Relaxed structures: BaTeI

In BaTeI, every Te atom was replaced by S or Se. Each began in the structure of BaTeI, and the atoms and the lattice relaxed within its symmetry.

BaTeI (Immm), relaxed in rVV10 (VASP):
{"group": "Immm", "cell": {"a": 4.884, "b": 6.643, "c": 16.229}, "sites": [["Ba", "4i", 0, 0, 0.3628], ["I", "4j", 0, 0.5, 0.2934], ["Te", "4g", 0, 0.2843, 0]]}

BaSI (Immm), relaxed in rVV10 (VASP):
{"group": "Immm", "cell": {"a": 4.535, "b": 6.883, "c": 14.987}, "sites": [["Ba", "4i", 0, 0, 0.3657], ["I", "4j", 0, 0.5, 0.3134], ["S", "4g", 0, 0.3438, 0]]}

BaSeI (Immm), relaxed in rVV10 (VASP):
{"group": "Immm", "cell": {"a": 4.66, "b": 6.805, "c": 15.474}, "sites": [["Ba", "4i", 0, 0, 0.3647], ["I", "4j", 0, 0.5, 0.3057], ["Se", "4g", 0, 0.3191, 0]]}

BaSeI (Immm), held on the lattice of BaTeI, relaxed in rVV10 (VASP):
{"group": "Immm", "cell": {"a": 4.884, "b": 6.643, "c": 16.229}, "sites": [["Ba", "4i", 0, 0, 0.3698], ["I", "4j", 0, 0.5, 0.2919], ["Se", "4g", 0, 0.3149, 0]]}
